Relaxed structures: TaP4

Films of TaP4 with (101) faces were cut to different thicknesses. Each has the bulk's composition, and bare surfaces. The in-plane lattice was held at the bulk's, and all atoms relaxed.

TaP4 (P4/mmm), relaxed in AM05 (SIESTA):
{"group": "P4/mmm", "cell": {"a": 5.067, "c": 3.169}, "sites": [["P", "4j", 0.2792, 0.2792, 0], ["Ta", "1b", 0, 0, 0.5]]}

The (101) surface of TaP4 (P4/mmm), 5.4 Å film, relaxed in PBEsol (Quantum ESPRESSO):
10
Lattice="5.0612 0 0 0 5.9793 0 0 0 16.8758" pbc="T T F"
P 1.424 1.666 6.941
P 3.637 1.666 6.941
P 1.424 3.922 6.941
P 3.637 3.922 6.941
Ta 0 5.783 7.89
Ta 0 2.794 8.986
P 1.424 0.932 9.935
P 3.637 0.932 9.935
P 1.424 4.655 9.935
P 3.637 4.655 9.935

The (101) surface of TaP4 (P4/mmm), 5.4 Å film, relaxed in AM05 (SIESTA):
10
Lattice="5.0668 0 0 0 5.9762 0 0 0 16.8758" pbc="T T F"
P 1.419 1.656 6.936
P 3.647 1.656 6.936
P 1.419 3.928 6.936
P 3.647 3.928 6.936
Ta 0 5.78 7.888
Ta 0 2.792 8.987
P 1.419 0.94 9.94
P 3.647 0.94 9.94
P 1.419 4.645 9.94
P 3.647 4.645 9.94

The (101) surface of TaP4 (P4/mmm), 8.1 Å film, relaxed in PBEsol (Quantum ESPRESSO):
15
Lattice="5.0612 0 0 0 5.9793 0 0 0 19.5685" pbc="T T F"
P 1.47 1.194 6.604
P 3.592 1.194 6.604
Ta 0 5.267 7.259
P 1.413 3.214 7.536
P 3.648 3.214 7.536
P 1.411 5.472 9.213
P 3.651 5.472 9.213
Ta 0 3.443 9.784
P 1.411 1.414 10.356
P 3.651 1.414 10.356
P 1.413 3.672 12.032
P 3.648 3.672 12.032
Ta 0 1.619 12.309
P 1.47 5.692 12.965
P 3.592 5.692 12.965

The (101) surface of TaP4 (P4/mmm), 8.1 Å film, relaxed in AM05 (SIESTA):
15
Lattice="5.0668 0 0 0 5.9762 0 0 0 19.5685" pbc="T T F"
P 1.464 1.178 6.59
P 3.603 1.178 6.59
Ta 0 5.252 7.257
P 1.41 3.206 7.546
P 3.657 3.206 7.546
P 1.407 5.466 9.206
P 3.66 5.466 9.206
Ta 0 3.441 9.784
P 1.407 1.417 10.363
P 3.66 1.417 10.363
P 1.41 3.677 12.022
P 3.657 3.677 12.022
Ta 0 1.63 12.311
P 1.464 5.705 12.978
P 3.603 5.705 12.978

The (101) surface of TaP4 (P4/mmm), 10.8 Å film, relaxed in PBEsol (Quantum ESPRESSO):
20
Lattice="5.0612 0 0 0 5.9793 0 0 0 22.2611" pbc="T T F"
P 1.467 1.193 6.587
P 3.594 1.193 6.587
Ta 0 5.274 7.281
P 1.415 3.22 7.517
P 3.646 3.22 7.517
P 1.408 5.52 9.22
P 3.654 5.52 9.22
Ta 0 3.4 9.773
P 1.417 1.427 10.407
P 3.644 1.427 10.407
P 1.417 3.769 11.854
P 3.644 3.769 11.854
Ta 0 1.795 12.488
P 1.408 5.655 13.041
P 3.654 5.655 13.041
P 1.415 1.975 14.744
P 3.646 1.975 14.744
Ta 0 5.901 14.98
P 1.467 4.003 15.674
P 3.594 4.003 15.674

The (101) surface of TaP4 (P4/mmm), 10.8 Å film, relaxed in AM05 (SIESTA):
20
Lattice="5.0668 0 0 0 5.9762 0 0 0 22.2611" pbc="T T F"
P 1.462 1.174 6.576
P 3.605 1.174 6.576
Ta 0 5.257 7.288
P 1.412 3.208 7.532
P 3.655 3.208 7.532
P 1.405 5.505 9.221
P 3.662 5.505 9.221
Ta 0 3.389 9.774
P 1.415 1.424 10.412
P 3.652 1.424 10.412
P 1.415 3.769 11.849
P 3.652 3.769 11.849
Ta 0 1.804 12.487
P 1.405 5.664 13.04
P 3.662 5.664 13.04
P 1.412 1.985 14.729
P 3.655 1.985 14.729
Ta 0 5.913 14.973
P 1.462 4.019 15.685
P 3.605 4.019 15.685
